Relaxed structures: SiGe

In SiGe, every Si atom was replaced by C or Sn. Each began in the structure of SiGe, and the atoms and the lattice relaxed within its symmetry.

SiGe (P-6m2), relaxed in r2SCAN (our DFT code):
{"group": "P-6m2", "cell": {"a": 3.91, "c": 12.925}, "sites": [["Ge", "2g", 0, 0, 0.405], ["Ge", "2h", "1/3", "2/3", 0.3381], ["Si", "2g", 0, 0, 0.092], ["Si", "2h", "1/3", "2/3", 0.1513]]}

SiGe (P-6m2), relaxed in WC (Quantum ESPRESSO):
{"group": "P-6m2", "cell": {"a": 3.906, "c": 12.895}, "sites": [["Ge", "2g", 0, 0, 0.4051], ["Ge", "2h", "1/3", "2/3", 0.3385], ["Si", "2g", 0, 0, 0.0922], ["Si", "2h", "1/3", "2/3", 0.1516]]}

SiGe (P-6m2), relaxed in MS1 (VASP):
{"group": "P-6m2", "cell": {"a": 3.91, "c": 12.91}, "sites": [["Ge", "2g", 0, 0, 0.4035], ["Ge", "2h", "1/3", "2/3", 0.336], ["Si", "2g", 0, 0, 0.0918], ["Si", "2h", "1/3", "2/3", 0.1502]]}

SiGe (P-6m2), relaxed in LDA (CP2K):
{"group": "P-6m2", "cell": {"a": 3.862, "c": 12.763}, "sites": [["Ge", "2g", 0, 0, 0.4051], ["Ge", "2h", "1/3", "2/3", 0.3388], ["Si", "2g", 0, 0, 0.0922], ["Si", "2h", "1/3", "2/3", 0.1518]]}

SnGe (P-6m2), relaxed in r2SCAN (our DFT code):
{"group": "P-6m2", "cell": {"a": 4.324, "c": 14.361}, "sites": [["Ge", "2g", 0, 0, 0.4128], ["Ge", "2h", "1/3", "2/3", 0.3625], ["Sn", "2g", 0, 0, 0.0977], ["Sn", "2h", "1/3", "2/3", 0.1771]]}

SnGe (P-6m2), relaxed in PBEsol (our DFT code):
{"group": "P-6m2", "cell": {"a": 4.289, "c": 14.371}, "sites": [["Ge", "2g", 0, 0, 0.4135], ["Ge", "2h", "1/3", "2/3", 0.3659], ["Sn", "2g", 0, 0, 0.0973], ["Sn", "2h", "1/3", "2/3", 0.1812]]}

SnGe (P-6m2), relaxed in WC (Quantum ESPRESSO):
{"group": "P-6m2", "cell": {"a": 4.279, "c": 14.339}, "sites": [["Ge", "2g", 0, 0, 0.4136], ["Ge", "2h", "1/3", "2/3", 0.3659], ["Sn", "2g", 0, 0, 0.0972], ["Sn", "2h", "1/3", "2/3", 0.1812]]}

SnGe (P-6m2), relaxed in MS1 (VASP):
{"group": "P-6m2", "cell": {"a": 4.333, "c": 14.342}, "sites": [["Ge", "2g", 0, 0, 0.4123], ["Ge", "2h", "1/3", "2/3", 0.3628], ["Sn", "2g", 0, 0, 0.0978], ["Sn", "2h", "1/3", "2/3", 0.1766]]}

SnGe (P-6m2), relaxed in LDA (CP2K):
{"group": "P-6m2", "cell": {"a": 4.244, "c": 14.047}, "sites": [["Ge", "2g", 0, 0, 0.4123], ["Ge", "2h", "1/3", "2/3", 0.3619], ["Sn", "2g", 0, 0, 0.0978], ["Sn", "2h", "1/3", "2/3", 0.1757]]}
